Computed properties of Ti2TaGe2 (P4/mbm)

The starting structure is a calculated one from the Open Quantum Materials Database.

r2SCAN: meta-GGA DFT (our DFT code), gave the structure
HSE06: hybrid DFT (our DFT code), at the r2SCAN geometry
PBEsol: plane-wave DFT (our DFT code), relaxed for itself

Computing times, on virtual CPUs of a shared AMD EPYC server
Method | k-points | One run
r2SCAN (our DFT code) | 5×5×9 | 51 s on 1 CPU
r2SCAN (VASP) | 5×5×9 | not given
PBEsol (our DFT code) | 5×5×9 | 28 s on 1 CPU
SCAN+rVV10 (VASP) | 5×5×9 | not given
r2SCAN+D3(BJ)-ATM (our DFT code) | 5×5×9 | 31 s on 1 CPU
HSE06 (our DFT code) | 5×5×9 | 1.9 min on 6 CPUs
HSE03+SOC (our DFT code) | 5×5×9 | 3 min on 16 CPUs
One run is the wall time to compute the 10-atom cell from scratch, at fixed geometry with those k-points, plus any analysis of its bands, orbitals and charges, which differs between methods.

HSE06 tends to make a metal's bands too wide and its moments too large, so a GGA is often nearer to measurement. The density of states is a broadened average over interpolated bands, and can be 20% or more from the value at the Fermi level itself.

Property | Method and value
Formation energy (eV/atom) | r2SCAN gives −0.654, PBEsol gives −0.676
Volume per atom (Å³) | r2SCAN gives 16.01, PBEsol gives 15.69
Bulk modulus (GPa) | PBEsol gives 166
Density of states at E_F (states/eV per atom) | r2SCAN gives 0.41, HSE06 gives 0.33, PBEsol gives 0.45
Shear modulus (GPa) | PBEsol gives 104
Debye temperature from elasticity (K) | PBEsol gives 450

It has no band gap in r2SCAN, and the states at the Fermi level are mainly Ti d and Ta d. It has none in HSE06 or HSE03+SOC either.

At 0 K, PBEsol finds no imaginary vibration at the zone centre.

The crystal is tetragonal (P4/mbm). Its primitive cell in JSON:
{"lattice_angstrom": [[6.7992, 0.0, 0.0], [0.0, 6.7992, 0.0], [0.0, 0.0, 3.4636]], "species": ["Ti", "Ti", "Ti", "Ti", "Ge", "Ge", "Ge", "Ge", "Ta", "Ta"], "fractional": [[0.1706, 0.6706, 0.0], [0.8294, 0.3294, 0.0], [0.3294, 0.1706, 0.0], [0.6706, 0.8294, 0.0], [0.3688, 0.8688, 0.5], [0.6312, 0.1312, 0.5], [0.1312, 0.3688, 0.5], [0.8688, 0.6312, 0.5], [0.0, 0.0, 0.5], [0.5, 0.5, 0.5]]}